Relaxed structures: Al2GaPAs2

In Al2GaPAs2 at 2 GPa, every P atom was replaced by N or Sb. Each began in the structure of Al2GaPAs2, and the atoms and the lattice relaxed at 2 GPa within its symmetry.

Al2GaNAs2 (Immm), at 2 GPa, relaxed in PBEsol (VASP):
{"group": "Immm", "cell": {"a": 2.946, "b": 4.98, "c": 11.869}, "sites": [["Al", "4j", 0, 0.5, 0.1143], ["As", "4i", 0, 0, 0.1814], ["Ga", "2b", 0, 0.5, 0.5], ["N", "2c", 0, 0, 0.5]]}

Al2GaNAs2 (Immm), at 2 GPa, relaxed in r2SCAN (VASP):
{"group": "Immm", "cell": {"a": 2.972, "b": 5.022, "c": 11.761}, "sites": [["Al", "4j", 0, 0.5, 0.115], ["As", "4i", 0, 0, 0.1792], ["Ga", "2b", 0, 0.5, 0.5], ["N", "2c", 0, 0, 0.5]]}

Al2GaSbAs2 (Immm), at 2 GPa, relaxed in PBEsol (VASP):
{"group": "Immm", "cell": {"a": 3.671, "b": 5.357, "c": 11.904}, "sites": [["Al", "4j", 0, 0.5, 0.1879], ["As", "4i", 0, 0, 0.1646], ["Ga", "2b", 0, 0.5, 0.5], ["Sb", "2c", 0, 0, 0.5]]}

Al2GaSbAs2 (Immm), at 2 GPa, relaxed in r2SCAN (VASP):
{"group": "Immm", "cell": {"a": 3.699, "b": 5.382, "c": 11.924}, "sites": [["Al", "4j", 0, 0.5, 0.1888], ["As", "4i", 0, 0, 0.1666], ["Ga", "2b", 0, 0.5, 0.5], ["Sb", "2c", 0, 0, 0.5]]}
